Magnetic moments of Gd2Ir5B4 (Pbam)

The starting structure is that of Sc2Os5B4 (Pbam), with Sc replaced by Gd, and Os replaced by Ir.

Method
VASP relaxed the atoms and the lattice in PBE+U, with PBE PAW potentials (B, Gd, Ir), a 520 eV cutoff, Gaussian smearing of 0.1 eV, U = 6 eV on Gd f and 3×3×8 k-points along the computed cell's own vectors. The spins are collinear and spin–orbit coupling is left out, so no moment has an orbital part. An atom's moment is the part within a sphere round it, so the atoms' moments needn't add up to the cell's. In a test, a search of spin orders like the one below ended with antiparallel spins for three in four known antiferromagnets, and with parallel ones for seven in eight ferromagnets.

Computing times, on virtual CPUs of a shared server
Method | k-points | Work | Runs | Total CPU time
PBE+U (VASP) | 3×3×8 | 1 cell of 22 atoms, relaxed | 5 | 14 h
A total includes any relaxation, mostly from another method's geometry, and further runs for band edges, spin states, other properties or references, whose cells and meshes can differ.

The PBE+U formation energy is against the pure elements, each relaxed by the same method, and has no fitted corrections. In a test on known compounds, such values lay typically 0.05 eV per atom from measured enthalpies, and over 0.18 in one case of ten. It doesn't show whether the crystal is stable against other compounds.

Structure
The crystal is orthorhombic, Pbam (No. 55), with a = 9.230 Å, b = 9.810 Å, c = 3.279 Å. These and the sites are of the conventional cell, and the computed one has 22 atoms.

Element | Site | Position | Spin moment in PBE+U (μB)
B | 4h | 0.1422, 0.4020, 1/2 | −0.01
B | 4h | 0.0265, 0.0811, 1/2 | 0.00
Gd | 4h | 0.3277, 0.1826, 1/2 | 6.88
Ir | 4g | 0.2917, 0.4382, 0 | −0.04
Ir | 4g | 0.0735, 0.2241, 0 | −0.04
Ir | 2c | 0, 1/2, 0 | −0.04

Results
Net spin moment of the 22-atom cell: PBE+U gives 28.08 μB
Formation energy: PBE+U gives −0.454 eV/atom
Volume: PBE+U gives 13.50 Å³ per atom

In PBE+U the state given has parallel spins, and no gap or one of under 0.1 eV. Its spins started with sizes of 7 μB on Gd. The crystal was first relaxed from a start with parallel spins, and two other patterns of signs were then tried at that geometry. The first state is the one given. The nearest other had antiparallel spins that cancel, and lay 3 meV per atom of Gd above it. So small a difference leaves the true order open. The relaxation kept the symmetry of the atoms and their starting spins. Any distortions of under 0.02 Å were then averaged out.